LuScO2S (P4mm)

This crystal was derived from LaScO2S (P4mm) by replacing La by Lu.

r2SCAN: meta-GGA DFT (our DFT code), gave the structure
HSE06: hybrid DFT (VASP), at the r2SCAN geometry
PBEsol: plane-wave DFT (our DFT code), relaxed for itself

Computing times, on virtual CPUs of a shared AMD EPYC server
Method | k-points | One run
r2SCAN (our DFT code) | 7×7×5 | 18 s on 1 CPU
PBEsol (our DFT code) | 7×7×5 | 16 s on 1 CPU
TASK (VASP) | 7×7×5 | not given
rSCAN (GPAW) | 7×7×5 | not given
TPSSh (VASP) | 4×4×3 | not given
HSE06 (VASP) | 4×4×3 | not given
HSE06+BSE (VASP) | 8×8×5 | not given
One run is the wall time to compute the 5-atom cell from scratch, at fixed geometry with those k-points, plus any analysis of its bands, orbitals and charges, which differs between methods. The time of a method with +BSE in its name includes its semilocal bands and screening, but not the run whose gap it borrows.

The formation energy's elemental references include the S8 molecule. For the thermal conductivity, force constants were fitted to randomly displaced supercells, with k-meshes of their own, for the phonons' Boltzmann equation with three-phonon, four-phonon and isotope scattering. The crystal is perfect, ordered and at its 0 K volume, and conduction and scattering by electrons are left out. With r2SCAN or PBEsol, half of about 90 measured crystals came within a fifth and nine in ten within a factor of 2, not counting the softest and most anharmonic, for which no value is given. A random alloy can conduct several times less than an ordered one, and tens of times less if its masses differ widely. A learned potential lacks long-range dipole forces, and is typically 10 to 25% from DFT.

The crystal is tetragonal (P4mm). Its primitive cell in fractional coordinates:
a, b, c = 3.772, 3.772, 5.823 Å; α, β, γ = 90°, 90°, 90°
O 0.5 0 0.2247
O 0 0.5 0.2247
S 0.5 0.5 0.7843
Sc 0.5 0.5 0.3561
Lu 0 0 0.0163

Property | Method and value
Band gap (eV) | r2SCAN gives 3.48, HSE06 gives 4.28, PBEsol gives 3.00
Formation energy (eV/atom) | r2SCAN gives −3.347, PBEsol gives −3.098
Volume per atom (Å³) | r2SCAN gives 16.57, PBEsol gives 16.24
Mean lattice thermal conductivity at 300 K (W/(m K)) | r2SCAN gives 9.3, PBEsol gives 8.9

In r2SCAN the gap is direct; the valence edge is mainly S p; the conduction edge is mainly Sc d. The machine-learned potential PET-OMat-S disagrees on the mean lattice thermal conductivity at 300 K, giving 5.9 W/(m K). Excitons were added by the Bethe-Salpeter equation (HSE06+BSE, in VASP), on PBEsol bands moved rigidly to the gap of HSE06. The equation's k-mesh and limited bands can put its refractive index 5% off, or 10% near the absorption edge. HSE06's gap is often 1 to 3 eV too narrow in a wide-gap crystal, and about 1 eV in a thin film, which puts the excitons too low by as much, and an index up to 15% too high. In HSE06+BSE, the mean refractive index at 589 nm is 2.36.

At 0 K, r2SCAN finds no imaginary vibration at the zone centre.